Relaxed structures: Y3PS2

In Y3PS2, a fraction x of the Y atoms was replaced by La. Every composition used one cell of 12 atoms with 6 of these sites, and the atoms and the lattice relaxed.

LaY2PS2 (P1), relaxed in PBEsol (VASP):
12
Lattice="3.9902 5.6324 -0.0031 3.9784 -5.6241 -0.0011 -1.9945 -2.8152 -5.9819" pbc="T T T"
P 2.045 -5.57 -5.938
Y 2.021 -2.842 -5.941
S 1.913 -0.087 -5.919
Y 3.956 -5.576 -3.981
S -0.011 -2.808 -3.983
P 3.987 -2.806 -3.987
Y 4.016 -0.034 -4.045
S 5.909 -0.056 -2.051
S 2.086 0.088 -2.064
La 2 -2.796 -1.962
Y 5.92 -2.802 -2
La 3.98 -5.62 -0.026

La3Y3P2S4 (Cm), relaxed in PBEsol (VASP):
{"group": "Cm", "cell": {"a": 6.979, "b": 12.073, "c": 6.956, "beta": 109.31}, "sites": [["La", "2a", 0.3366, 0.5, 0.4993], ["La", "4b", 0.3338, 0.336, 0.9981], ["P", "4b", 0.0904, 0.167, 0.7466], ["S", "2a", 0.0622, 0.5, 0.7392], ["S", "2a", 0.1115, 0, 0.2608], ["S", "4b", 0.0726, 0.3329, 0.2538], ["Y", "2a", 0.3268, 0, 0.991], ["Y", "4b", 0.3346, 0.1713, 0.5064]]}

La5YP2S4 (P1), relaxed in PBEsol (VASP):
12
Lattice="4.1039 5.8076 0.0029 4.102 -5.8062 0.0004 -2.0571 -2.9051 -6.1676" pbc="T T T"
P 1.998 -5.806 -6.12
La 2.05 -2.913 -6.144
S 2.103 0.006 -6.093
La 4.084 -5.786 -4.115
S -0.026 -2.995 -4.113
P 4.112 -2.844 -4.105
Y 4.128 -0.044 -4.138
La 2.064 -2.892 -2.058
S 2.12 0.011 -2.124
S 6.086 0.008 -2.108
La 6.129 -2.897 -2.027
La 4.088 -5.789 -0.01

La3PS2 (C2/m), relaxed in PBEsol (VASP):
{"group": "C2/m", "cell": {"a": 7.184, "b": 12.452, "c": 7.179, "beta": 109.52}, "sites": [["La", "4i", 0.2471, 0, 0.7475], ["La", "8j", 0.2499, 0.1677, 0.2529], ["P", "4h", 0, 0.1665, 0.5], ["S", "2a", 0, 0, 0], ["S", "2d", 0, 0.5, 0.5], ["S", "4g", 0, 0.333, 0]]}
